Relaxed structures: HfWO4

Shear strain was applied to HfWO4 between [001] and [010]. The strain is the decrease of the right angle between them, in hundredths of a radian. Indices refer to the conventional cell of the ordered crystal (Pc). Only the atoms relaxed in the strained cells.

HfWO4 (Pc), +1.2% shear strain between [001] and [010], relaxed in PBEsol (VASP):
12
Lattice="-1.0793 -0.0065 -4.8868 0.0301 5.0114 0 5.2837 0.0317 -0.0001" pbc="T T T"
O 2.419 2.145 -4.614
O -0.216 2.88 -4.618
Hf 0.781 1.52 -3.481
Hf 3.43 3.508 -3.48
O -0.538 0.002 -2.739
O 2.141 5.018 -2.73
O 2.108 2.526 -2.08
O 4.755 2.533 -2.08
W 3.416 1.045 -1.375
W 0.79 4.002 -1.374
O 1.832 0.374 -0.374
O 4.489 4.668 -0.375

HfWO4 (Pc), +2.4% shear strain between [001] and [010], relaxed in PBEsol (VASP):
12
Lattice="-1.0793 -0.0129 -4.8868 0.0601 5.0114 0 5.2837 0.0634 -0.0001" pbc="T T T"
O 2.431 2.159 -4.612
O -0.197 2.879 -4.621
Hf 0.792 1.52 -3.482
Hf 3.449 3.523 -3.48
O -0.541 -0.002 -2.743
O 2.174 5.031 -2.725
O 2.121 2.542 -2.081
O 4.772 2.564 -2.081
W 3.423 1.07 -1.375
W 0.813 4.013 -1.374
O 1.839 0.381 -0.373
O 4.512 4.691 -0.375

HfWO4 (Pc), +3.6% shear strain between [001] and [010], relaxed in PBEsol (VASP):
12
Lattice="-1.0793 -0.0194 -4.8868 0.0902 5.0114 0 5.2837 0.0951 -0.0001" pbc="T T T"
O 2.444 2.173 -4.61
O -0.178 2.878 -4.623
Hf 0.803 1.521 -3.483
Hf 3.467 3.539 -3.481
O -0.545 -0.007 -2.747
O 2.207 5.043 -2.719
O 2.134 2.558 -2.083
O 4.788 2.595 -2.082
W 3.43 1.095 -1.374
W 0.836 4.025 -1.373
O 1.846 0.389 -0.371
O 4.534 4.714 -0.374
